Relaxed structures: Cd2Zn3S2Se3

Biaxial strain was applied to Cd2Zn3S2Se3 in the (001) plane. Positive strain is tensile. Indices refer to the conventional cell of the ordered crystal (Imm2). The atoms and the rest of the lattice relaxed, so that the only stress is the imposed one.

Cd2Zn3S2Se3 (Imm2), +0.5% biaxial strain in the (001) plane, relaxed in r2SCAN (our DFT code):
{"group": "Imm2", "cell": {"a": 4.051, "b": 4.069, "c": 28.809}, "sites": [["Cd", "2a", 0, 0, 0.2121], ["Cd", "2a", 0, 0, 0.5965], ["S", "2b", 0, 0.5, 0.2649], ["S", "2b", 0, 0.5, 0.8505], ["Se", "2b", 0, 0.5, 0.0383], ["Se", "2b", 0, 0.5, 0.4419], ["Se", "2b", 0, 0.5, 0.6541], ["Zn", "2a", 0, 0, 0.3937], ["Zn", "2a", 0, 0, 0.8077], ["Zn", "2a", 0, 0, 0.9903]]}

Cd2Zn3S2Se3 (Imm2), +0.5% biaxial strain in the (001) plane, relaxed in PBEsol (our DFT code):
{"group": "Imm2", "cell": {"a": 4.024, "b": 4.042, "c": 28.581}, "sites": [["Cd", "2b", 0, 0.5, 0.212], ["Cd", "2b", 0, 0.5, 0.5968], ["S", "2a", 0, 0, 0.2646], ["S", "2a", 0, 0, 0.8504], ["Se", "2a", 0, 0, 0.0386], ["Se", "2a", 0, 0, 0.4419], ["Se", "2a", 0, 0, 0.6542], ["Zn", "2b", 0, 0.5, 0.3936], ["Zn", "2b", 0, 0.5, 0.8075], ["Zn", "2b", 0, 0.5, 0.9905]]}

Cd2Zn3S2Se3 (Imm2), +0.5% biaxial strain in the (001) plane, relaxed in r2SCAN+D4 (our DFT code):
{"group": "Imm2", "cell": {"a": 4.034, "b": 4.053, "c": 28.706}, "sites": [["Cd", "2b", 0, 0.5, 0.2122], ["Cd", "2b", 0, 0.5, 0.5965], ["S", "2a", 0, 0, 0.265], ["S", "2a", 0, 0, 0.8505], ["Se", "2a", 0, 0, 0.0382], ["Se", "2a", 0, 0, 0.4418], ["Se", "2a", 0, 0, 0.6542], ["Zn", "2b", 0, 0.5, 0.3937], ["Zn", "2b", 0, 0.5, 0.8078], ["Zn", "2b", 0, 0.5, 0.9903]]}

Cd2Zn3S2Se3 (Imm2), +0.5% biaxial strain in the (001) plane, relaxed in LDA (CP2K):
{"group": "Imm2", "cell": {"a": 3.993, "b": 4.011, "c": 28.373}, "sites": [["Cd", "2a", 0, 0, 0.2119], ["Cd", "2a", 0, 0, 0.5966], ["S", "2b", 0, 0.5, 0.2651], ["S", "2b", 0, 0.5, 0.8505], ["Se", "2b", 0, 0.5, 0.0383], ["Se", "2b", 0, 0.5, 0.4418], ["Se", "2b", 0, 0.5, 0.6541], ["Zn", "2a", 0, 0, 0.3936], ["Zn", "2a", 0, 0, 0.8077], ["Zn", "2a", 0, 0, 0.9903]]}

Cd2Zn3S2Se3 (Imm2), +1% biaxial strain in the (001) plane, relaxed in r2SCAN (our DFT code):
{"group": "Imm2", "cell": {"a": 4.071, "b": 4.089, "c": 28.623}, "sites": [["Cd", "2a", 0, 0, 0.2122], ["Cd", "2a", 0, 0, 0.5965], ["S", "2b", 0, 0.5, 0.265], ["S", "2b", 0, 0.5, 0.8505], ["Se", "2b", 0, 0.5, 0.0382], ["Se", "2b", 0, 0.5, 0.4418], ["Se", "2b", 0, 0.5, 0.6542], ["Zn", "2a", 0, 0, 0.3937], ["Zn", "2a", 0, 0, 0.8077], ["Zn", "2a", 0, 0, 0.9903]]}

Cd2Zn3S2Se3 (Imm2), +1% biaxial strain in the (001) plane, relaxed in PBEsol (our DFT code):
{"group": "Imm2", "cell": {"a": 4.044, "b": 4.062, "c": 28.394}, "sites": [["Cd", "2b", 0, 0.5, 0.2121], ["Cd", "2b", 0, 0.5, 0.5968], ["S", "2a", 0, 0, 0.2647], ["S", "2a", 0, 0, 0.8503], ["Se", "2a", 0, 0, 0.0385], ["Se", "2a", 0, 0, 0.4418], ["Se", "2a", 0, 0, 0.6542], ["Zn", "2b", 0, 0.5, 0.3935], ["Zn", "2b", 0, 0.5, 0.8075], ["Zn", "2b", 0, 0.5, 0.9905]]}

Cd2Zn3S2Se3 (Imm2), +1% biaxial strain in the (001) plane, relaxed in r2SCAN+D4 (our DFT code):
{"group": "Imm2", "cell": {"a": 4.054, "b": 4.073, "c": 28.517}, "sites": [["Cd", "2a", 0, 0, 0.2123], ["Cd", "2a", 0, 0, 0.5965], ["S", "2b", 0, 0.5, 0.2651], ["S", "2b", 0, 0.5, 0.8505], ["Se", "2b", 0, 0.5, 0.0381], ["Se", "2b", 0, 0.5, 0.4417], ["Se", "2b", 0, 0.5, 0.6542], ["Zn", "2a", 0, 0, 0.3936], ["Zn", "2a", 0, 0, 0.8078], ["Zn", "2a", 0, 0, 0.9902]]}

Cd2Zn3S2Se3 (Imm2), +1% biaxial strain in the (001) plane, relaxed in LDA (CP2K):
{"group": "Imm2", "cell": {"a": 4.013, "b": 4.031, "c": 28.187}, "sites": [["Cd", "2a", 0, 0, 0.2121], ["Cd", "2a", 0, 0, 0.5966], ["S", "2b", 0, 0.5, 0.2652], ["S", "2b", 0, 0.5, 0.8505], ["Se", "2b", 0, 0.5, 0.0383], ["Se", "2b", 0, 0.5, 0.4418], ["Se", "2b", 0, 0.5, 0.6542], ["Zn", "2a", 0, 0, 0.3935], ["Zn", "2a", 0, 0, 0.8078], ["Zn", "2a", 0, 0, 0.9903]]}

Cd2Zn3S2Se3 (Imm2), +1.5% biaxial strain in the (001) plane, relaxed in r2SCAN (our DFT code):
{"group": "Imm2", "cell": {"a": 4.091, "b": 4.109, "c": 28.435}, "sites": [["Cd", "2a", 0, 0, 0.2123], ["Cd", "2a", 0, 0, 0.5965], ["S", "2b", 0, 0.5, 0.2651], ["S", "2b", 0, 0.5, 0.8505], ["Se", "2b", 0, 0.5, 0.0382], ["Se", "2b", 0, 0.5, 0.4417], ["Se", "2b", 0, 0.5, 0.6542], ["Zn", "2a", 0, 0, 0.3936], ["Zn", "2a", 0, 0, 0.8078], ["Zn", "2a", 0, 0, 0.9902]]}

Cd2Zn3S2Se3 (Imm2), +1.5% biaxial strain in the (001) plane, relaxed in PBEsol (our DFT code):
{"group": "Imm2", "cell": {"a": 4.064, "b": 4.082, "c": 28.205}, "sites": [["Cd", "2b", 0, 0.5, 0.2122], ["Cd", "2b", 0, 0.5, 0.5968], ["S", "2a", 0, 0, 0.2648], ["S", "2a", 0, 0, 0.8503], ["Se", "2a", 0, 0, 0.0385], ["Se", "2a", 0, 0, 0.4418], ["Se", "2a", 0, 0, 0.6543], ["Zn", "2b", 0, 0.5, 0.3935], ["Zn", "2b", 0, 0.5, 0.8075], ["Zn", "2b", 0, 0.5, 0.9904]]}

Cd2Zn3S2Se3 (Imm2), +1.5% biaxial strain in the (001) plane, relaxed in r2SCAN+D4 (our DFT code):
{"group": "Imm2", "cell": {"a": 4.074, "b": 4.093, "c": 28.327}, "sites": [["Cd", "2b", 0, 0.5, 0.2124], ["Cd", "2b", 0, 0.5, 0.5965], ["S", "2a", 0, 0, 0.2652], ["S", "2a", 0, 0, 0.8505], ["Se", "2a", 0, 0, 0.0381], ["Se", "2a", 0, 0, 0.4416], ["Se", "2a", 0, 0, 0.6543], ["Zn", "2b", 0, 0.5, 0.3935], ["Zn", "2b", 0, 0.5, 0.8078], ["Zn", "2b", 0, 0.5, 0.9901]]}

Cd2Zn3S2Se3 (Imm2), +1.5% biaxial strain in the (001) plane, relaxed in LDA (CP2K):
{"group": "Imm2", "cell": {"a": 4.032, "b": 4.051, "c": 28.0}, "sites": [["Cd", "2b", 0, 0.5, 0.2122], ["Cd", "2b", 0, 0.5, 0.5966], ["S", "2a", 0, 0, 0.2653], ["S", "2a", 0, 0, 0.8504], ["Se", "2a", 0, 0, 0.0382], ["Se", "2a", 0, 0, 0.4417], ["Se", "2a", 0, 0, 0.6542], ["Zn", "2b", 0, 0.5, 0.3934], ["Zn", "2b", 0, 0.5, 0.8078], ["Zn", "2b", 0, 0.5, 0.9902]]}

Cd2Zn3S2Se3 (Imm2), +1.5% biaxial strain in the (001) plane, other dimensions held, relaxed in r2SCAN (our DFT code):
{"group": "Imm2", "cell": {"a": 4.091, "b": 4.109, "c": 28.993}, "sites": [["Cd", "2a", 0, 0, 0.212], ["Cd", "2a", 0, 0, 0.5966], ["S", "2b", 0, 0.5, 0.2648], ["S", "2b", 0, 0.5, 0.8505], ["Se", "2b", 0, 0.5, 0.0384], ["Se", "2b", 0, 0.5, 0.4419], ["Se", "2b", 0, 0.5, 0.6541], ["Zn", "2a", 0, 0, 0.3938], ["Zn", "2a", 0, 0, 0.8076], ["Zn", "2a", 0, 0, 0.9904]]}

Cd2Zn3S2Se3 (Imm2), +1.5% biaxial strain in the (001) plane, other dimensions held, relaxed in PBEsol (our DFT code):
{"group": "Imm2", "cell": {"a": 4.064, "b": 4.082, "c": 28.766}, "sites": [["Cd", "2a", 0, 0, 0.2119], ["Cd", "2a", 0, 0, 0.5968], ["S", "2b", 0, 0.5, 0.2645], ["S", "2b", 0, 0.5, 0.8503], ["Se", "2b", 0, 0.5, 0.0387], ["Se", "2b", 0, 0.5, 0.442], ["Se", "2b", 0, 0.5, 0.6542], ["Zn", "2a", 0, 0, 0.3937], ["Zn", "2a", 0, 0, 0.8074], ["Zn", "2a", 0, 0, 0.9906]]}

Cd2Zn3S2Se3 (Imm2), +1.5% biaxial strain in the (001) plane, other dimensions held, relaxed in r2SCAN+D4 (our DFT code):
{"group": "Imm2", "cell": {"a": 4.074, "b": 4.093, "c": 28.893}, "sites": [["Cd", "2b", 0, 0.5, 0.2121], ["Cd", "2b", 0, 0.5, 0.5966], ["S", "2a", 0, 0, 0.2649], ["S", "2a", 0, 0, 0.8505], ["Se", "2a", 0, 0, 0.0383], ["Se", "2a", 0, 0, 0.4418], ["Se", "2a", 0, 0, 0.6542], ["Zn", "2b", 0, 0.5, 0.3937], ["Zn", "2b", 0, 0.5, 0.8077], ["Zn", "2b", 0, 0.5, 0.9903]]}

Cd2Zn3S2Se3 (Imm2), +1.5% biaxial strain in the (001) plane, other dimensions held, relaxed in LDA (CP2K):
{"group": "Imm2", "cell": {"a": 4.032, "b": 4.051, "c": 28.558}, "sites": [["Cd", "2a", 0, 0, 0.2119], ["Cd", "2a", 0, 0, 0.5966], ["S", "2b", 0, 0.5, 0.265], ["S", "2b", 0, 0.5, 0.8505], ["Se", "2b", 0, 0.5, 0.0384], ["Se", "2b", 0, 0.5, 0.4419], ["Se", "2b", 0, 0.5, 0.6541], ["Zn", "2a", 0, 0, 0.3936], ["Zn", "2a", 0, 0, 0.8077], ["Zn", "2a", 0, 0, 0.9904]]}
